Relaxed structures: Ge5Si3

One point defect at a time was put into Ge5Si3: Ge vacancy (site 1 of 5); Ge vacancy (site 2 of 5); Ge interstitial. The perfect cell has 32 atoms. Its lattice was held, and the atoms relaxed.

A neutral Ge vacancy (site 1 of 5) in Ge5Si3 (Cm), 32-atom cell, relaxed in r2SCAN (VASP):
31
Lattice="-3.1584 3.928 6.0195 3.1584 3.928 -6.0195 -11.4911 -3.928 -6.027" pbc="T T T"
Si -8.983 0 -9.907
Si -6.826 0 -8.997
Ge -3.417 1.947 -8.158
Si -10.548 -1.962 -6.826
Si -10.548 1.962 -6.826
Ge -8.411 -1.96 -5.682
Ge -8.411 1.96 -5.682
Ge -1.13 3.928 -5.716
Ge -5.359 0 -5.279
Ge -4.987 3.928 -5.142
Si -12.166 0 -3.819
Si -4.867 1.909 -3.837
Ge -8.756 -1.919 -3.259
Ge -8.756 1.919 -3.259
Ge -1.487 3.928 -3.304
Si -10.076 0 -2.702
Si -2.748 1.957 -2.723
Si -2.748 5.899 -2.723
Ge 0.752 3.928 -2.195
Ge -6.575 1.981 -2.139
Si -6.428 0 -0.791
Si -6.578 3.928 -0.739
Ge -3.058 1.991 -0.351
Ge -3.058 5.865 -0.351
Ge -10.283 0 -0.32
Ge -4.387 3.928 0.306
Ge -0.862 1.99 0.796
Ge -0.862 5.866 0.796
Si -8.025 2.019 2.182
Ge -4.642 3.928 2.727
Ge -2.436 3.928 3.845

A neutral Ge vacancy (site 1 of 5) in Ge5Si3 (Cm), 32-atom cell, relaxed in PBEsol (GPAW):
31
Lattice="-3.1651 3.9384 6.0322 3.1651 3.9384 -6.0322 -11.5029 -3.9384 -6.0331" pbc="T T T"
Si -8.98 0 -9.853
Si -6.882 0 -8.725
Ge -3.469 1.961 -8.218
Si -10.507 -1.944 -6.823
Si -10.507 1.944 -6.823
Ge -8.293 -1.69 -5.761
Ge -8.293 1.69 -5.761
Ge -1.154 3.938 -5.741
Ge -5.343 0 -5.331
Ge -5.052 3.938 -5.198
Si -4.893 1.925 -3.866
Si -12.142 0 -3.804
Ge -8.829 -1.949 -3.325
Ge -8.829 1.949 -3.325
Ge -1.522 3.938 -3.318
Si -2.778 1.948 -2.738
Si -2.778 5.928 -2.738
Si -10.063 0 -2.643
Ge -6.634 1.978 -2.186
Ge 0.699 3.938 -2.203
Si -6.46 0 -0.818
Si -6.562 3.938 -0.784
Ge -10.438 0 -0.267
Ge -3.029 1.988 -0.337
Ge -3.029 5.889 -0.337
Ge -4.381 3.938 0.312
Ge -0.813 1.982 0.821
Ge -0.813 5.894 0.821
Si -8.058 2.013 2.166
Ge -4.621 3.938 2.755
Ge -2.399 3.938 3.882

A neutral Ge vacancy (site 2 of 5) in Ge5Si3 (Cm), 32-atom cell, relaxed in r2SCAN (VASP):
31
Lattice="-3.1584 3.928 6.0195 3.1584 3.928 -6.0195 -11.4911 -3.928 -6.027" pbc="T T T"
Si -9.016 -0.003 -9.864
Si -6.931 0.028 -8.762
Ge -3.459 1.964 -8.207
Si -10.629 -1.964 -6.868
Si -10.306 1.964 -6.731
Ge -7.289 0.061 -6.388
Ge -8.519 -1.964 -5.744
Ge -1.14 3.908 -5.716
Ge -5.086 0.011 -5.211
Ge -5.086 3.917 -5.211
Si -12.174 0.003 -3.845
Si -4.843 1.964 -3.807
Ge -8.805 -1.964 -3.324
Ge -8.864 1.964 -3.266
Ge -1.469 3.944 -3.292
Si -10.089 -0.028 -2.743
Si -2.716 1.964 -2.707
Si -2.746 5.892 -2.72
Ge -6.636 1.964 -2.174
Ge 0.757 3.977 -2.148
Si -6.453 -0.011 -0.805
Si -6.453 3.939 -0.805
Ge -10.447 -0.061 -0.368
Ge -3.051 1.964 -0.343
Ge -2.971 5.892 -0.343
Ge -4.299 3.948 0.303
Ge -0.874 1.964 0.811
Ge -0.739 5.892 0.789
Si -8.019 1.964 2.189
Ge -4.627 3.912 2.728
Ge -2.401 3.879 3.871

A neutral Ge vacancy (site 2 of 5) in Ge5Si3 (Cm), 32-atom cell, relaxed in PBEsol (GPAW):
31
Lattice="-3.1651 3.9384 6.0322 3.1651 3.9384 -6.0322 -11.5029 -3.9384 -6.0331" pbc="T T T"
Si -9.001 0.004 -9.839
Si -6.9 0.007 -8.748
Ge -3.488 1.969 -8.239
Si -10.602 -1.969 -6.84
Si -10.25 1.969 -6.629
Ge -7.383 0.239 -6.359
Ge -7.383 3.7 -6.359
Ge -8.434 -1.969 -5.79
Ge -1.166 3.927 -5.73
Ge -5.121 0.023 -5.238
Ge -5.121 3.916 -5.238
Si -12.166 -0.004 -3.807
Si -4.808 1.969 -3.821
Ge -8.873 1.969 -3.507
Ge -8.84 -1.969 -3.373
Ge -1.444 3.968 -3.277
Si -10.065 -0.007 -2.716
Si -2.697 1.969 -2.708
Si -2.777 5.908 -2.739
Ge -6.668 1.969 -2.252
Ge 0.781 4.004 -2.103
Si -6.49 0.005 -0.832
Si -6.49 3.933 -0.832
Ge -3.034 1.969 -0.328
Ge -2.982 5.908 -0.341
Ge -4.331 3.95 0.302
Ge -0.86 1.969 0.838
Ge -0.756 5.908 0.825
Si -8.055 1.969 2.172
Ge -4.609 3.908 2.755
Ge -2.384 3.873 3.929

A neutral Ge interstitial in Ge5Si3 (Cm), 32-atom cell, relaxed in r2SCAN (VASP) (doubtful: the result may have an error that comes from the set-up or the analysis):
33
Lattice="-3.1584 3.928 6.0195 3.1584 3.928 -6.0195 -11.4911 -3.928 -6.027" pbc="T T T"
Si -8.951 -0.021 -9.938
Ge -3.43 1.913 -8.131
Ge -7.971 1.457 -7.858
Si -10.577 -1.991 -6.848
Si -10.52 1.921 -6.849
Ge -6.839 -0.333 -6.528
Ge -7.271 3.762 -6.196
Ge -8.436 -1.96 -5.785
Ge -1.127 3.88 -5.687
Ge -8.673 1.922 -5.21
Ge -5.036 3.888 -5.142
Ge -4.973 -0.007 -5.033
Si -12.135 -0.018 -3.804
Si -9.758 3.707 -3.843
Si -4.882 1.972 -3.709
Ge -8.713 -1.957 -3.36
Ge -1.475 3.872 -3.28
Si -2.749 1.933 -2.662
Si -2.703 5.838 -2.672
Si -10.082 -0.078 -2.612
Ge -9.027 2.106 -2.262
Ge 0.748 3.873 -2.211
Ge -6.605 1.967 -2.018
Si -6.423 -0.045 -0.743
Si -6.4 3.922 -0.67
Ge -3.028 1.942 -0.298
Ge -3.013 5.843 -0.31
Ge -4.277 3.907 0.371
Ge -0.843 1.972 0.807
Ge -0.841 5.821 0.783
Si -7.971 1.909 2.279
Ge -4.641 3.898 2.774
Ge -2.426 3.892 3.853

A neutral Ge interstitial in Ge5Si3 (Cm), 32-atom cell, relaxed in PBEsol (GPAW) (doubtful: the result may have an error that comes from the set-up or the analysis):
33
Lattice="-3.1651 3.9384 6.0322 3.1651 3.9384 -6.0322 -11.5029 -3.9384 -6.0331" pbc="T T T"
Si -8.999 -0.004 -9.893
Ge -3.436 1.914 -8.115
Ge -7.905 1.422 -8.034
Si -10.606 -1.991 -6.797
Si -10.497 1.92 -6.707
Ge -6.844 -0.344 -6.647
Ge -7.309 3.781 -6.187
Ge -8.452 -1.93 -5.749
Ge -1.143 3.914 -5.664
Ge -8.457 1.679 -5.284
Ge -4.989 -0.04 -5.086
Ge -5.059 3.909 -5.145
Si -9.761 3.803 -4.165
Si -4.877 1.953 -3.752
Si -12.183 -0.036 -3.73
Ge -8.742 -1.898 -3.303
Ge -1.485 3.892 -3.246
Si -2.758 1.929 -2.664
Si -2.729 5.86 -2.652
Si -10.112 -0.006 -2.583
Ge -9.01 2.151 -2.542
Ge -6.604 1.956 -2.063
Ge 0.724 3.916 -2.13
Si -6.446 -0.037 -0.733
Si -6.398 3.902 -0.679
Ge -3.051 1.962 -0.293
Ge -3.025 5.883 -0.276
Ge -4.283 3.928 0.409
Ge -0.882 1.986 0.846
Ge -0.861 5.83 0.872
Si -8.002 1.914 2.3
Ge -4.635 3.896 2.828
Ge -2.428 3.877 3.968
